Relaxed structures: BAlSb2

Films of BAlSb2 with (11-20) faces were cut to different thicknesses. Each has the bulk's composition, and bare surfaces. Indices refer to the conventional cell of the ordered crystal (R3m). On the cubic axes of the simpler crystal in which Al and B aren't told apart, (11-20) is of the type {110}. The in-plane lattice was held at the bulk's, and all atoms relaxed.

The (11-20) surface of BAlSb2 (R3m), 4.0 Å film, relaxed in PBE:
8
Lattice="7.1927 -0.0016 0 -2.2773 6.6321 0 0 0 15.0237" pbc="T T F"
Sb 4.063 2.455 6.028
Sb -1.116 5.567 6.633
B 5.808 3.372 7.135
Al 3.443 0.208 7.354
Al 2.304 3.524 7.669
B 6.947 0.056 7.889
Sb 0.023 2.251 8.39
Sb 2.924 5.771 8.996

The (11-20) surface of BAlSb2 (R3m), 6.1 Å film, relaxed in PBE:
12
Lattice="7.1927 -0.0016 0 -2.2773 6.6321 0 0 0 17.0475" pbc="T T F"
Sb 3.994 2.73 6.095
Al 3.479 0.346 6.993
Sb -1.106 5.556 7.024
B 5.532 3.372 7.665
B 7.05 0.03 8.524
Sb 0.14 2.236 8.524
Al 2.789 2.908 8.524
Sb 2.817 5.624 8.524
B 5.532 3.372 9.382
Sb -1.106 5.556 10.023
Al 3.479 0.346 10.055
Sb 3.994 2.73 10.952

The (11-20) surface of BAlSb2 (R3m), 8.1 Å film, relaxed in PBE:
16
Lattice="7.1927 -0.0016 0 -2.2773 6.6321 0 0 0 19.0712" pbc="T T F"
Sb 3.995 2.662 5.912
Sb -1.314 5.684 6.663
Al 3.383 0.279 6.979
B 5.795 3.404 7.073
Al 2.589 3.144 8.198
Sb -0.039 2.333 8.536
Sb 2.782 5.754 8.646
B 4.929 6.577 8.632
Sb 3.92 2.438 10.425
B 6.068 3.261 10.44
Sb -1.178 5.649 10.535
Al 1.451 6.46 10.873
B 6.933 0.088 11.998
Al 2.244 3.595 12.092
Sb -0.175 2.368 12.408
Sb 2.856 5.978 13.159
